Relaxed structures: Se

Biaxial strain was applied to pure Se in the (0001) plane. Positive strain is tensile. The atoms and the rest of the lattice relaxed, so that the only stress is the imposed one.

Se (P3121), -2.4% biaxial strain in the (0001) plane, relaxed in PBE+D3(BJ) (GPAW):
{"group": "P3_121", "cell": {"a": 3.945, "c": 5.206}, "sites": [["Se", "3a", 0, 0.2547, "2/3"]]}

Se (P3121), -1.2% biaxial strain in the (0001) plane, relaxed in PBE+D3(BJ) (GPAW):
{"group": "P3_121", "cell": {"a": 3.994, "c": 5.169}, "sites": [["Se", "3a", 0, 0.2521, "2/3"]]}

Se (P3121), +1.2% biaxial strain in the (0001) plane, relaxed in PBE+D3(BJ) (GPAW):
{"group": "P3_121", "cell": {"a": 4.091, "c": 5.1}, "sites": [["Se", "3a", 0, 0.2468, "2/3"]]}

Se (P3121), +2.4% biaxial strain in the (0001) plane, relaxed in PBE+D3(BJ) (GPAW):
{"group": "P3_121", "cell": {"a": 4.139, "c": 5.068}, "sites": [["Se", "3a", 0, 0.2442, "2/3"]]}

Se (P3121), +2.4% biaxial strain in the (0001) plane, other dimensions held, relaxed in PBE+D3(BJ) (GPAW):
{"group": "P3_121", "cell": {"a": 4.139, "c": 5.133}, "sites": [["Se", "3a", 0, 0.2418, "2/3"]]}
